Co5Ru4 (I4/mmm)

This crystal was modelled from Co5Pt4 (I4/mmm) by replacing Pt by Ru.

How was it computed?
The geometry is from r2SCAN (VASP, 500 eV cutoff) under symmetry constraints. Values from PBEsol (VASP) and the machine-learned potential PET-OMat-S follow a separate relaxation.

Computing times, on virtual CPUs of a shared Intel Xeon server
Method | k-points | One run
r2SCAN (VASP) | 9×9×9 | not given
PBEsol (VASP) | 9×9×9 | not given
MS-B86bl (VASP) | 9×9×9 | not given
rSCAN (VASP) | 9×9×9 | not given
PET-OMat-S | n/a | under 1 s on 1 CPU
PBEsol+DMFT (w2dynamics) | 10×10×10 | 10 min on 16 CPUs
One run is the wall time to compute the 9-atom cell from scratch, at fixed geometry with those k-points, plus any analysis of its bands, orbitals and charges, which differs between methods. DMFT's k-points and times are for primitive cells, which can have fewer atoms, and one run covers its bands and all the iterations of its loop.

r2SCAN tends to overstate a metal's moments. Optical values are for the mean permittivity over polarisations, from direct transitions, broadened by 0.1 eV or more, and lack excitons, local fields and phonons. They have a k-mesh of their own (12×12×12), which can leave them a few per cent off. Free electrons have Gaussian fillings of 0.2 eV here, and an assumed damping of 0.1 eV. In tests on known metals, the reflectance of orange or red light was typically 5 points off, but up to 30 in coloured ones such as copper and gold. The spins were started parallel, and another order may lie lower.

Where are the atoms?
The crystal is tetragonal (I4/mmm). Its primitive cell in extended XYZ format, in Å:
9
Lattice="-3.8705 3.8705 1.8604 3.8705 -3.8705 1.8604 3.8705 3.8705 -1.8604" pbc="T T T"
Co 0 0 0
Co 2.605 2.605 0
Co 1.265 1.265 1.86
Co 1.265 -1.265 1.86
Co -1.265 1.265 1.86
Ru 2.546 0 0
Ru 5.195 0 0
Ru 0 2.546 0
Ru 0 5.195 0

What is known of its stability?
At 0 K, PET-OMat-S finds no imaginary vibration in a supercell of 72 atoms. In r2SCAN it is unstable against its elements.

What does the calculation predict?
Formation energy (eV/atom): r2SCAN gives 0.189, PBEsol gives 0.145, PET-OMat-S gives 0.164
Spin moment per atom (μB): r2SCAN gives 1.35, PBEsol gives 0.11
Volume per atom (Å³): r2SCAN gives 12.39, PBEsol gives 11.52, PET-OMat-S gives 12.03
Reflectance at 589 nm (%): r2SCAN gives 67.9, PBEsol gives 76.2
Refractive index at 589 nm: r2SCAN gives 3.30, PBEsol gives 2.92

It has no band gap in r2SCAN, and the states at the Fermi level are mainly Ru d and Co d. Dynamical mean-field theory (PBEsol+DMFT in w2dynamics; U = 7.3 eV and J = 0.88 eV on Co d; U = 4.7 eV and J = 0.62 eV on Ru d) describes the paramagnet at 600 K. Such results depend on U and J. The paramagnet is a Fermi liquid. It has a mass enhancement of 1.8 and no large unscreened d moment.